Crystal record: PbBi2O4 (R-3m)

This crystal was built from SrBi2O4 (R-3m) by replacing Sr by Pb.

Method
Structure relaxed by r2SCAN+rVV10 in our DFT code. Also run on that structure: the hybrid HSE06 (our DFT code). Relaxed separately: rVV10 (our DFT code).

Computing times, on virtual CPUs of a shared Intel Xeon server
Method | k-points | One run
r2SCAN+rVV10 (our DFT code) | 7×7×7 | 1.9 min on 1 CPU
r2SCAN+rVV10 (VASP) | 7×7×7 | not given
rVV10 (our DFT code) | 7×7×7 | 79 s on 1 CPU
r2SCAN (VASP) | 7×7×7 | not given
HSE06 (our DFT code) | 4×4×4 | 1.8 min on 1 CPU
DD-r2SCANH (our DFT code) | 4×4×4 | 97 s on 2 CPUs
One run is the wall time to compute the 7-atom cell from scratch, at fixed geometry with those k-points, plus any analysis of its bands, orbitals and charges, which differs between methods. One run of DD-r2SCANH (our DFT code) leaves out the run for its permittivity.

A machine-learned potential finds that this structure, once disturbed, distorts and gains at least 11 meV per atom. Spin-orbit coupling is left out of the properties listed below, though the crystal holds Bi and Pb.

Structure
data_PbBi2O4
_symmetry_space_group_name_H-M 'R-3m'
_symmetry_Int_Tables_number 166
_cell_length_a 3.958
_cell_length_b 3.958
_cell_length_c 29.949
_cell_angle_alpha 90
_cell_angle_beta 90
_cell_angle_gamma 120
loop_
_atom_site_label
_atom_site_fract_x
_atom_site_fract_y
_atom_site_fract_z
O1 0 0 0.1098
O2 0 0 0.2933
Pb1 0 0 0
Bi1 0 0 0.2255

Bi has 4 O at 2.03 to 2.29 Å; Pb has 6 O at 2.58 Å.

Stability
At 0 K, r2SCAN+rVV10 finds no imaginary vibration at the zone centre.

Properties
Property | r2SCAN+rVV10 | HSE06 | rVV10
Band gap (eV) | 2.10 | 2.77 | 2.07
Formation energy (eV/atom) | −1.174 | n/a | −1.243
Volume per atom (Å³) | 19.35 | n/a | 20.06
Bulk modulus (GPa) | n/a | n/a | 67
Harmonic-mean electron mass (m_e) | 1.072 | n/a | 1.966
Harmonic-mean hole mass (m_e) | 1.62 | n/a | 1.34

In r2SCAN+rVV10 the gap is indirect; the valence edge is mainly O p and Pb s; the conduction edge is mainly Bi p and O p. Local-orbital LDA in the program SIESTA disagrees on the harmonic-mean electron mass, giving 2.617 m_e.